Crystal record: Al6AsP5 (P31m)

This crystal was built from AlP (P63mc) by replacing 16.7% of the P by As in an ordered pattern.

Method
We optimised the atoms and lattice with plane-wave PBE in our DFT code, keeping the symmetry. We then ran the hybrid HSE06 (VASP) and r2SCAN (GPAW) on the result. For comparison we relaxed it with the machine-learned potential SevenNet-l3i5.

Computing times, on virtual CPUs of a shared Intel Xeon (Granite Rapids) server
Method | k-points | One run
PBE (our DFT code) | 4×5×5 | 39 s on 1 CPU
r2SCAN (GPAW) | 4×5×5 | not given
HSE06 (VASP) | 2×3×3 | not given
SevenNet-l3i5 | n/a | under 1 s on 1 CPU
One run is the wall time to compute the 12-atom cell from scratch, at fixed geometry with those k-points, plus any analysis of its bands, orbitals and charges, which differs between methods.

The formation energy's elemental references include orthorhombic P.

Structure
data_Al6AsP5
_symmetry_space_group_name_H-M 'P31m'
_symmetry_Int_Tables_number 157
_cell_length_a 6.777
_cell_length_b 6.777
_cell_length_c 6.423
_cell_angle_alpha 90
_cell_angle_beta 90
_cell_angle_gamma 120
loop_
_atom_site_label
_atom_site_fract_x
_atom_site_fract_y
_atom_site_fract_z
Al1 0 0 0.989
Al2 0.3333 0.6667 0.0016
Al3 0 0.3421 0.5027
As1 0 0 0.3742
P1 0.3333 0.6667 0.3748
P2 0 0.336 0.8753

Stability
At 0 K, PBE finds no imaginary vibration at the zone centre.

Properties
Property | Method and value
Band gap (eV) | PBE gives 1.91, HSE06 gives 2.62, r2SCAN gives 2.26
Formation energy (eV/atom) | PBE gives −0.607, SevenNet-l3i5 gives −0.615
Volume per atom (Å³) | PBE gives 21.29, SevenNet-l3i5 gives 21.24
Bulk modulus (GPa) | PBE gives 80, SevenNet-l3i5 gives 83
Harmonic-mean electron mass (m_e) | PBE gives 0.326, r2SCAN gives 0.322
Harmonic-mean hole mass (m_e) | PBE gives 0.41, r2SCAN gives 0.43
Shear modulus (GPa) | PBE gives 44, SevenNet-l3i5 gives 39

In PBE the gap is indirect; the valence edge is mainly P p and As p; the conduction edge is mainly Al p and Al s.